Relaxed structures: Nb3W2Mo

Films of Nb3W2Mo with (110) faces were cut to different thicknesses. Each has the bulk's composition, and bare surfaces. The in-plane lattice was held at the bulk's, and all atoms relaxed.

Nb3W2Mo (P4mm), relaxed in PBEsol:
{"group": "P4mm", "cell": {"a": 3.194, "c": 9.656}, "sites": [["Mo", "1b", 0.5, 0.5, 0.1652], ["Nb", "1a", 0, 0, 0.0005], ["Nb", "1a", 0, 0, 0.3283], ["Nb", "1b", 0.5, 0.5, 0.5038], ["W", "1a", 0, 0, 0.672], ["W", "1b", 0.5, 0.5, 0.8302]]}

The (110) surface of Nb3W2Mo (P4mm), 4.5 Å film, relaxed in r2SCAN:
12
Lattice="9.7439 0 0 0 4.5471 0 0 0 15.2585" pbc="T T F"
Nb 4.798 0 6.498
Nb 0.02 2.274 6.525
W 1.669 0 6.616
Mo 8.143 0 6.642
W 3.179 2.274 6.629
Nb 6.551 2.274 6.577
W 3.179 0 8.63
W 1.669 2.274 8.642
Mo 8.143 2.274 8.617
Nb 0.02 0 8.734
Nb 6.551 0 8.681
Nb 4.798 2.274 8.76

The (110) surface of Nb3W2Mo (P4mm), 4.5 Å film, relaxed in PBEsol:
12
Lattice="9.6562 0 0 0 4.5174 0 0 0 15.2585" pbc="T T F"
Nb 4.769 0 6.514
Nb 0.015 2.259 6.536
W 1.649 0 6.617
Mo 8.067 0 6.649
W 3.156 2.259 6.63
Nb 6.484 2.259 6.576
W 3.156 0 8.628
W 1.649 2.259 8.642
Mo 8.067 2.259 8.61
Nb 0.015 0 8.723
Nb 6.484 0 8.683
Nb 4.769 2.259 8.745

The (110) surface of Nb3W2Mo (P4mm), 6.8 Å film, relaxed in r2SCAN:
18
Lattice="9.7439 0 0 0 4.5471 0 0 0 17.517" pbc="T T F"
Nb 4.767 0 6.417
Mo 8.133 0 6.546
Nb 0.032 2.274 6.475
Nb 6.565 2.274 6.509
W 1.697 0 6.598
W 3.166 2.274 6.597
W 3.218 0 8.759
Nb 6.531 0 8.759
Nb 9.728 0 8.759
W 1.642 2.274 8.759
Nb 4.851 2.274 8.759
Mo 8.134 2.274 8.759
W 1.697 0 10.919
W 3.166 2.274 10.92
Mo 8.133 0 10.971
Nb 0.032 2.274 11.042
Nb 6.565 2.274 11.008
Nb 4.767 0 11.1

The (110) surface of Nb3W2Mo (P4mm), 6.8 Å film, relaxed in PBEsol:
18
Lattice="9.6562 0 0 0 4.5174 0 0 0 17.517" pbc="T T F"
Nb 4.741 0 6.445
Nb 0.024 2.259 6.489
Nb 6.502 2.259 6.518
W 1.674 0 6.608
Mo 8.058 0 6.57
W 3.142 2.259 6.608
W 3.199 0 8.759
Nb 6.465 0 8.759
Nb 9.639 0 8.759
W 1.62 2.259 8.759
Nb 4.814 2.259 8.759
Mo 8.058 2.259 8.759
W 1.674 0 10.909
Mo 8.058 0 10.947
W 3.142 2.259 10.909
Nb 0.024 2.259 11.028
Nb 6.502 2.259 10.999
Nb 4.741 0 11.072

The (110) surface of Nb3W2Mo (P4mm), 9.0 Å film, relaxed in r2SCAN:
24
Lattice="9.7439 0 0 0 4.5471 0 0 0 19.7755" pbc="T T F"
Nb 4.773 0 6.46
Mo 8.139 0 6.542
Nb 0.022 2.274 6.504
Nb 6.577 2.274 6.507
W 1.688 0 6.615
W 3.158 2.274 6.607
Nb 6.538 0 8.727
Nb 9.731 0 8.741
Nb 4.845 2.274 8.727
Mo 8.134 2.274 8.729
W 3.208 0 8.752
W 1.65 2.274 8.755
W 1.65 0 11.02
Nb 4.845 0 11.049
Mo 8.134 0 11.047
W 3.208 2.274 11.024
Nb 6.538 2.274 11.049
Nb 9.731 2.274 11.035
W 3.158 0 13.169
W 1.688 2.274 13.161
Mo 8.139 2.274 13.233
Nb 0.022 0 13.271
Nb 6.577 0 13.269
Nb 4.773 2.274 13.315

The (110) surface of Nb3W2Mo (P4mm), 9.0 Å film, relaxed in PBEsol:
24
Lattice="9.6562 0 0 0 4.5174 0 0 0 19.7755" pbc="T T F"
Nb 4.743 0 6.482
Nb 0.019 2.259 6.524
Nb 6.51 2.259 6.528
W 1.668 0 6.628
Mo 8.063 0 6.573
W 3.138 2.259 6.622
Nb 6.473 0 8.735
Nb 9.642 0 8.748
Nb 4.807 2.259 8.735
Mo 8.058 2.259 8.739
W 3.187 0 8.76
W 1.628 2.259 8.763
W 1.628 0 11.013
Nb 4.807 0 11.041
Mo 8.058 0 11.037
W 3.187 2.259 11.016
Nb 6.473 2.259 11.04
Nb 9.642 2.259 11.027
W 1.668 2.259 13.147
W 3.138 0 13.153
Nb 6.51 0 13.248
Mo 8.063 2.259 13.203
Nb 0.019 0 13.252
Nb 4.743 2.259 13.293
